Relaxed structures: ZnO

Films of ZnO with (110) faces were cut to different thicknesses. Each has the bulk's composition, and bare surfaces. The in-plane lattice was held at the bulk's, and all atoms relaxed.

The (110) surface of ZnO (Fm-3m), 4.5 Å film, relaxed in r2SCAN (VASP):
6
Lattice="4.2785 0 0 0 3.0254 0 0 0 16.0222" pbc="T T F"
O 0 0 6.562
Zn 2.139 0 6.588
Zn 0 1.513 8.011
O 2.139 1.513 8.011
Zn 2.139 0 9.434
O 0 0 9.46

The (110) surface of ZnO (Fm-3m), 7.6 Å film, relaxed in r2SCAN (VASP):
10
Lattice="4.2785 0 0 0 3.0254 0 0 0 19.0445" pbc="T T F"
O 0 0 6.56
Zn 2.139 0 6.613
Zn 0 1.513 7.931
O 2.139 1.513 7.984
O 0 0 9.522
Zn 2.139 0 9.522
Zn 0 1.513 11.114
O 2.139 1.513 11.06
Zn 2.139 0 12.431
O 0 0 12.485

The (110) surface of ZnO (Fm-3m), 9.1 Å film, relaxed in r2SCAN (VASP):
12
Lattice="4.2785 0 0 0 3.0254 0 0 0 20.5556" pbc="T T F"
O 0 0 6.553
Zn 2.139 0 6.625
Zn 0 1.513 7.897
O 2.139 1.513 7.974
O 0 0 9.539
Zn 2.139 0 9.579
Zn 0 1.513 10.977
O 2.139 1.513 11.017
O 0 0 12.581
Zn 2.139 0 12.659
Zn 0 1.513 13.931
O 2.139 1.513 14.003
